Relaxed structures: TiNbC2

In TiNbC2, every C atom was replaced by Si or Ge. Each began in the structure of TiNbC2, and the atoms and the lattice relaxed within its symmetry.

TiNbGe2 (R-3m), relaxed in PBE (GPAW):
{"group": "R-3m", "cell": {"a": 3.668, "c": 18.309}, "sites": [["Ge", "6c", 0, 0, 0.2519], ["Nb", "3b", 0, 0, 0.5], ["Ti", "3a", 0, 0, 0]]}
